Relaxed structures: NaLiNbSe2

In NaLiNbSe2, every Li atom was replaced by K, Rb or Cs. Each began in the structure of NaLiNbSe2, and the atoms and the lattice relaxed within its symmetry.

NaLiNbSe2 (P3m1), unstable to distortion according to a learned potential, relaxed in PBE (Quantum ESPRESSO):
{"group": "P3m1", "cell": {"a": 3.573, "c": 10.068}, "sites": [["Li", "1a", 0, 0, 0.8316], ["Na", "1c", "2/3", "1/3", 0.1276], ["Nb", "1b", "1/3", "2/3", 0.5122], ["Se", "1a", 0, 0, 0.3478], ["Se", "1c", "2/3", "1/3", 0.6809]]}
